Ta2NbRu3GeSi2 (Amm2)

This crystal was derived from Hf3Ru3GeSi2 (P-62m) by replacing Hf by Ta, then replacing 33.3% of the Ta by Nb in an ordered pattern.

Method
The geometry is from r2SCAN (our DFT code, 500 eV cutoff) under symmetry constraints. Single-point runs followed with the hybrid HSE06 (our DFT code). Values from PBEsol (our DFT code) and the machine-learned potential PET-MAD-S 1.6 follow a separate relaxation.

Computing times, on virtual CPUs of a shared AMD EPYC server
Method | k-points | One run
r2SCAN (our DFT code) | 6×6×9 | 1.9 min on 1 CPU
r2SCAN (GPAW) | 6×6×9 | not given
PBEsol (our DFT code) | 6×6×9 | 86 s on 1 CPU
LAK (VASP) | 6×6×9 | not given
HSE06 (our DFT code) | 6×6×9 | 71 s on 8 CPUs
PET-MAD-S 1.6 | n/a | under 1 s on 1 CPU
One run is the wall time to compute the 9-atom cell from scratch, at fixed geometry with those k-points, plus any analysis of its bands, orbitals and charges, which differs between methods.

A machine-learned potential finds that this structure, once disturbed, distorts and gains at least 14 meV per atom. HSE06 tends to make a metal's bands too wide and its moments too large, so a GGA is often nearer to measurement. The density of states is a broadened average over interpolated bands, and can be 20% or more from the value at the Fermi level itself.

Properties
Method | Formation energy (eV/atom) | Volume per atom (Å³) | Density of states within 0.4 eV of E_F (states/eV per atom)
r2SCAN | −0.582 | 14.90 | 0.59
HSE06 | n/a | n/a | 0.41
PBEsol | −0.577 | 14.71 | 0.64
PET-MAD-S 1.6 | −0.584 | 14.84 | n/a

It has no band gap in r2SCAN, and the states at the Fermi level are mainly Ru d and Ta d. It has none in HSE06 either.

Stability
At 0 K, PBEsol finds it unstable, with imaginary vibration at the zone centre (down to 35i cm⁻¹).

Structure
The crystal is orthorhombic (Amm2). Its primitive cell in extended XYZ format, in Å:
9
Lattice="6.3512 0 0 -3.1756 5.4805 0 0 0 3.8515" pbc="T T T"
Si 0 3.662 1.926
Si 3.176 1.819 1.926
Ge 0.006 0 0
Ru 4.759 0 1.926
Ru 0.802 1.397 1.926
Ru 3.978 4.084 1.926
Nb 2.715 0 0
Ta 1.809 3.127 0
Ta 4.984 2.354 0